Relaxed structures: MoWS4

Sheets with different numbers of (100) layers were taken from layered MoWS4, stacked as in the bulk. Indices refer to the conventional cell of the ordered crystal (Cm). On the hexagonal axes of the simpler crystal in which Mo and W aren't told apart, (100) is of the type {0001}. Each sheet stands free in vacuum, and its atoms and in-plane lattice relaxed.

A sheet of MoWS4 (Cm), 3 layers, relaxed in PBE+D3(BJ) (VASP):
18
Lattice="3.1551 0 0 0 5.4661 0 0 0 28.1581" pbc="T T F"
S 0 1.82 6.471
S 1.578 4.553 6.471
Mo 1.578 0.914 8.043
W 0 3.637 8.043
S 0 1.821 9.611
S 1.578 4.553 9.61
S 1.578 2.731 12.511
S 0 5.465 12.513
Mo 0 1.825 14.081
W 1.578 4.548 14.081
S 1.578 2.732 15.648
S 0 5.464 15.648
S 1.578 0.909 18.549
S 0 3.641 18.548
Mo 1.578 2.735 20.117
W 0 5.458 20.117
S 1.578 0.909 21.688
S 0 3.641 21.688
